Relaxed structures: LaFe4Al8

In LaFe4Al8, one Al atom in 16 (10-fold site) was replaced by Zn or Ga. All runs used one cell of 26 atoms, in which the atoms and the lattice relaxed.

LaFe4Al8 (C2/m), spin-polarized, relaxed in PBEsol:
{"group": "C2/m", "cell": {"a": 10.073, "b": 8.752, "c": 4.992, "beta": 119.7}, "sites": [["Al", "4g", 0, 0.3431, 0], ["Al", "4h", 0, 0.2255, 0.5], ["Al", "4i", 0.1569, 0.5, 0.657], ["Al", "4i", 0.2256, 0, 0.7256], ["Fe", "4e", 0.25, 0.25, 0], ["Fe", "4f", 0.25, 0.25, 0.5], ["La", "2a", 0, 0, 0]]}

LaFe4Al8 (C2/m), spin-polarized, relaxed in HSE06 (doubtful):
{"group": "C2/m", "cell": {"a": 10.359, "b": 9.008, "c": 5.129, "beta": 119.64}, "sites": [["Al", "4g", 0, 0.3451, 0], ["Al", "4h", 0, 0.2296, 0.5], ["Al", "4i", 0.1547, 0.5, 0.655], ["Al", "4i", 0.2297, 0, 0.7296], ["Fe", "4e", 0.25, 0.25, 0], ["Fe", "4f", 0.25, 0.25, 0.5], ["La", "2a", 0, 0, 0]]}

Zn substituting for Al (10-fold site) in LaFe4Al8 (C2/m), 1 in 16, spin-polarized, relaxed in PBEsol:
26
Lattice="-4.3696 4.3869 2.4915 4.3696 4.3869 2.4915 4.3696 4.3858 -7.4726" pbc="T T T"
Al 2.385 4.386 -4.982
Al 4.366 6.356 -4.981
Al 3 8.76 -4.975
Fe 2.181 2.196 -3.732
Fe 2.184 6.575 -3.733
Fe 6.554 6.584 -3.738
Fe 2.184 10.939 -3.731
Al 1.373 4.391 -2.456
La 4.363 4.383 -2.473
Al -0.003 6.804 -2.491
Al 4.369 7.393 -2.495
Al 1.963 8.773 -2.49
Al 4.369 10.153 -2.485
Fe 2.184 6.607 -1.25
Al 0.029 3.011 0.004
Zn 2.396 4.387 0
Al 0.029 5.763 -0.003
Al 4.356 6.375 0.001
Al 3 8.786 -0.005
Fe -2.189 6.552 1.239
Fe 2.18 6.609 1.253
Al 1.373 4.383 2.457
La 4.363 4.391 2.474
Al -0.014 6.785 2.492
Al 1.999 8.774 2.492
Fe 2.181 6.577 3.733

Zn substituting for Al (10-fold site) in LaFe4Al8 (C2/m), 1 in 16, spin-polarized, relaxed in HSE06 (doubtful):
26
Lattice="-4.4994 4.509 2.5594 4.4994 4.509 2.5594 4.4994 4.5108 -7.6816" pbc="T T T"
Al 2.424 4.51 -5.121
Al 4.497 6.58 -5.122
Al 3.108 9.016 -5.122
Fe 2.245 6.76 -3.844
Fe 6.744 6.77 -3.84
Fe 2.247 11.254 -3.837
Fe 6.746 11.27 -3.841
La 4.499 4.509 -2.554
Al -0.002 6.949 -2.561
Al 4.495 7.621 -2.561
Al 2.064 9.019 -2.562
Al 4.495 10.418 -2.562
Al 1.396 4.508 -2.523
Fe 2.247 6.785 -1.286
Fe 6.746 6.769 -1.283
Al 0.016 3.118 0.001
Zn 2.448 4.509 -0.001
Al 0.016 5.901 -0.003
Al 4.492 6.58 -0.001
Al 3.108 9.023 -0.001
Fe -2.251 6.742 1.273
Fe 2.248 6.786 1.285
Al 1.396 4.511 2.522
La 4.499 4.51 2.552
Al -0.008 6.948 2.558
Al 2.078 9.018 2.559

Ga substituting for Al (10-fold site) in LaFe4Al8 (C2/m), 1 in 16, spin-polarized, relaxed in PBEsol:
26
Lattice="-4.3758 4.375 2.4933 4.3758 4.375 2.4933 4.3758 4.374 -7.4783" pbc="T T T"
Al 2.403 4.374 -4.985
Al 4.375 6.338 -4.985
Al 3.003 8.743 -4.984
Al 5.745 8.741 -4.986
Fe 2.186 2.19 -3.736
Fe 2.189 6.56 -3.737
Fe 6.565 6.564 -3.741
Fe 2.189 10.933 -3.738
Al 1.369 4.383 -2.492
La 4.373 4.372 -2.48
Al 0 6.785 -2.492
Al 4.376 7.376 -2.498
Al 1.97 8.749 -2.492
Al 4.376 10.122 -2.486
Fe 2.186 2.185 -1.247
Fe 2.189 6.566 -1.246
Al -0.002 3.003 0.006
Ga 2.411 4.375 0
Al -0.002 5.746 -0.005
Al 4.379 6.368 0.001
Al 3.003 8.756 0
Fe 2.186 6.565 1.248
La 4.373 4.377 2.481
Al 0.003 6.756 2.494
Al 1.983 8.75 2.494
Fe 2.186 6.559 3.737

Ga substituting for Al (10-fold site) in LaFe4Al8 (C2/m), 1 in 16, spin-polarized, relaxed in HSE06 (doubtful):
26
Lattice="-4.5076 4.5026 2.5606 4.5076 4.5026 2.5606 4.5076 4.5051 -7.6863" pbc="T T T"
Al 2.44 4.504 -5.125
Al 4.509 6.565 -5.125
Al 5.902 9 -5.128
Fe 2.253 2.259 -3.843
Fe 2.253 6.754 -3.845
Fe 6.761 6.758 -3.844
Fe 2.254 11.253 -3.846
Fe 6.761 11.253 -3.845
Al 1.394 4.512 -2.56
Al 0.001 6.947 -2.564
Al 4.506 7.613 -2.568
Al 2.067 9.007 -2.564
Al 4.506 10.401 -2.56
La 4.507 4.504 -2.546
Fe 2.254 6.761 -1.282
Al -0.008 3.107 0.006
Ga 2.444 4.503 -0.001
Al -0.008 5.899 -0.008
Al 4.515 6.593 -0.001
Al 3.111 9.009 0
Fe -2.254 6.753 1.28
Fe 2.254 6.756 1.278
La 4.507 4.503 2.544
Al -1.397 4.5 2.559
Al 0.007 6.916 2.56
Al 2.075 9.006 2.559
